Co3AuIn5Sn3 (Cm)

This crystal was built from Au4In5Sn3 (I-42m; itself made from AuIn2 by substitution) by replacing 75% of the Au by Cu in an ordered pattern, then replacing Cu by Co.

r2SCAN: meta-GGA DFT, gave the structure
HSE06: hybrid DFT, relaxed for itself
PBEsol: plane-wave DFT, relaxed for itself
SevenNet-0: machine-learned potential, relaxed for itself

Computing times, on virtual CPUs of a shared AMD EPYC server
Method | k-points | One run
r2SCAN | 7×7×7 | 4.3 min on 2 CPUs
PBEsol | 7×7×7 | 2.7 min on 2 CPUs
r2SCAN (second run) | 7×7×7 | 3.9 min on 2 CPUs
HSE03 | 7×7×7 | 3.3 min on 16 CPUs
HSE06 | 7×7×7 | 2.2 min on 16 CPUs
SevenNet-0 | n/a | under 1 s on 1 CPU
One run is the wall time to compute the 12-atom cell from scratch, at fixed geometry with those k-points, plus any analysis of its bands, orbitals and charges, which differs between methods.

The properties listed below are for a state with no moment on Co. HSE06 tends to make a metal's bands too wide and its moments too large, so a GGA is often nearer to measurement. The density of states is a broadened average over interpolated bands, and can be 20% or more from the value at the Fermi level itself.

Monoclinic, Cm (No. 8), with a = 8.831 Å, b = 8.870 Å, c = 7.616 Å, β = 125.0°
In 4b (0.256, 0.259, 0.007), 2a (0.249, 0, 0.483), 2a (0.993, 0, 0.010), 2a (0.742, 0, 0.499)
Sn 4b (0.493, 0.237, 0.487), 2a (0.521, 0, 0.015)
Co 4b (0.128, 0.255, 0.254), 2a (0.616, 0, 0.744)
Au 2a (0.128, 0, 0.751)

Method | Formation energy (eV/atom) | Volume per atom (Å³) | Bulk modulus (GPa) | Density of states within 0.4 eV of E_F (states/eV per atom)
r2SCAN | −0.002 | 20.36 | n/a | 0.62
HSE06 | 0.097 | 20.23 | n/a | 0.43
PBEsol | −0.072 | 20.02 | n/a | 0.66
SevenNet-0 | −0.067 | 21.07 | 85 | n/a

It has no band gap in r2SCAN, and the states at the Fermi level are mainly Co d and In p. It has none in HSE03 or HSE06 either.

At 0 K, SevenNet-0 finds no imaginary vibration at the zone centre.